Trigonal AlB4P5 from first principles

This crystal was modelled from AlB4N5 (R3m; itself made from BN by substitution) by replacing N by P.

Method
VASP relaxed the cell in PBE, with PBE PAW potentials (B, Al, P), a 520 eV cutoff, Gaussian smearing of 0.1 eV. A copy was also relaxed with the machine-learned potential PET-MAD-S 1.6.

Computing times, on virtual CPUs of a shared server
Method | k-points | One run
PBE (VASP) | 10×10×10 | 3.5 min on 2 CPUs
PET-MAD-S 1.6 | n/a | under 1 s on 1 CPU
One run is the wall time to compute the 10-atom cell from scratch, at fixed geometry with those k-points, plus any analysis of its bands, orbitals and charges, which differs between methods.

The density of states is a broadened average over interpolated bands, and can be 20% or more from the value at the Fermi level itself. The formation energy's elemental references include orthorhombic P.

Properties
Method | Formation energy (eV/atom) | Volume per atom (Å³) | Bulk modulus (GPa) | Density of states at E_F (states/eV per atom)
PBE | −0.288 | 13.29 | n/a | 0.10
PET-MAD-S 1.6 | −0.371 | 13.12 | 141 | n/a

It has no band gap in PBE.

Stability
At 0 K, PET-MAD-S 1.6 finds no imaginary vibration in a supercell of 40 atoms.

Structure
The crystal is trigonal, R3m (No. 160, hexagonal axes), with a = 3.314 Å, c = 41.925 Å. Its sites are B 3a (0, 0, 0.4065), 3a (0, 0, 0.8019), 3a (0, 0, 0.1975), 3a (0, 0, 0.5931); P 3a (0, 0, 0.3595), 3a (0, 0, 0.7548), 3a (0, 0, 0.1504), 3a (0, 0, 0.5460), 3a (0, 0, 0.9417); Al 3a (0, 0, 0.9986).